Relaxed structures: AuBiTe4

One point defect at a time was put into AuBiTe4: Te vacancy (3-fold site); Au vacancy. The perfect cell has 24 atoms. Its lattice was held, and the atoms relaxed.

AuBiTe4 (P2/m), relaxed in PBEsol (VASP):
{"group": "P2/m", "cell": {"a": 5.859, "b": 4.187, "c": 7.375, "beta": 91.65}, "sites": [["Au", "1b", 0, 0.5, 0], ["Bi", "1c", 0, 0, 0.5], ["Te", "2m", 0.2493, 0, 0.1313], ["Te", "2n", 0.3547, 0.5, 0.6537]]}

A neutral Te vacancy (3-fold site) in AuBiTe4 (P2/m), 24-atom cell, relaxed in PBEsol (VASP):
23
Lattice="-2.6738 0 -8.8922 -9.5307 0 0.61 -3.4284 8.3736 4.7511" pbc="T T T"
Te -8.6 0 -7.843
Bi -5.607 0 -7.545
Te -5.656 2.106 -5.313
Te -9.729 2.048 -5.179
Te -6.21 6.261 -5.205
Au -12.436 2.194 -4.844
Te -2.746 0 -3.851
Te -12.55 4.537 -2.876
Bi -9.295 0 -2.761
Bi -9.426 4.196 -2.809
Te -6.04 0 -2.534
Te -6.35 4.054 -2.455
Te -2.92 2.107 -1.017
Au -6.18 2.017 -0.714
Au -6.334 6.179 -0.703
Te -9.084 6.268 -0.562
Te -9.639 2.113 -0.454
Te -13.158 6.326 -0.427
Te -6.447 3.836 1.265
Bi -3.323 4.177 1.332
Te -9.779 4.319 2.296
Te -6.348 6.267 3.734
Au -9.608 6.357 4.037

A neutral Au vacancy in AuBiTe4 (P2/m), 24-atom cell, relaxed in PBEsol (VASP):
{"group": "C2/m", "cell": {"a": 11.718, "b": 16.747, "c": 9.286, "beta": 127.45}, "sites": [["Au", "2d", 0, 0.5, 0.5], ["Au", "4h", 0, 0.2523, 0.5], ["Bi", "8j", 0.247, 0.1254, 0.9927], ["Te", "4i", 0.1441, 0.5, 0.1538], ["Te", "4i", 0.1507, 0, 0.1494], ["Te", "8j", 0.0542, 0.114, 0.3955], ["Te", "8j", 0.0564, 0.3753, 0.3648], ["Te", "8j", 0.1475, 0.2456, 0.1544]]}
